SrMgGaAl2 (Imm2)

This crystal was modelled from SrMgInAl2 (Imm2) by replacing In by Ga.

Method
r2SCAN: meta-GGA DFT (our DFT code), gave the structure
PBEsol: plane-wave DFT (our DFT code), relaxed for itself

Computing times, on virtual CPUs of a shared AMD EPYC server
Method | k-points | One run
r2SCAN (our DFT code) | 9×9×9 | 69 s on 1 CPU
PBEsol (our DFT code) | 9×9×9 | 52 s on 1 CPU
TPSS (VASP) | 9×9×9 | not given
MS0 (VASP) | 9×9×9 | not given
HSE06 (our DFT code) | 7×7×7 | 66 s on 4 CPUs
HISS (our DFT code) | 7×7×7 | 60 s on 4 CPUs
One run is the wall time to compute the 5-atom cell from scratch, at fixed geometry with those k-points, plus any analysis of its bands, orbitals and charges, which differs between methods.

The plasma energy is the unscreened one, from the bands' slopes on the Fermi surface, which was sampled on a fine grid of its own, and not on the k-mesh. It is not the plasmon's energy, which is shifted by transitions between bands. Among metals that have been measured, Drude fits to optical data mostly come within 10% of such values for simple and noble metals. They are up to about 40% lower for transition metals and their compounds, and lower still for strongly correlated ones. The mean over directions is a root mean square. The resistivity is only the part that phonons cause in a perfect, ordered crystal, by the Boltzmann equation with harmonic phonons and no thermal expansion. In tests, half of 74 compounds measured 1.1 to 2 times r2SCAN's value, or 1.2 to 2.1 times PBEsol's, in part from their defects. A quarter measured more, carbides often several times as much, and a few about a third less than was computed. The mean over directions is the inverse of the mean conductivity, and is near a polycrystal's value.

Properties
Method | Formation energy (eV/atom) | Volume per atom (Å³) | Resistivity from phonons at 300 K (mean over directions), in μΩ cm | Drude plasma energy (mean over directions), in eV
r2SCAN | −0.341 | 22.81 | 13.8 | 4.29
PBEsol | −0.295 | 22.34 | 15.9 | 4.23

It has no band gap in r2SCAN. It has none in HSE06 or HISS either.

Stability
At 0 K, r2SCAN finds no imaginary vibration in a supercell of 135 atoms.

Structure
data_SrMgGaAl2
_symmetry_space_group_name_H-M 'Imm2'
_symmetry_Int_Tables_number 44
_cell_length_a 4.418
_cell_length_b 4.45
_cell_length_c 11.601
_cell_angle_alpha 90
_cell_angle_beta 90
_cell_angle_gamma 90
loop_
_atom_site_label
_atom_site_fract_x
_atom_site_fract_y
_atom_site_fract_z
Mg1 0.5 0 0.2507
Al1 0 0 0.3956
Al2 0 0.5 0.2535
Sr1 0 0 0.0071
Ga1 0 0 0.6164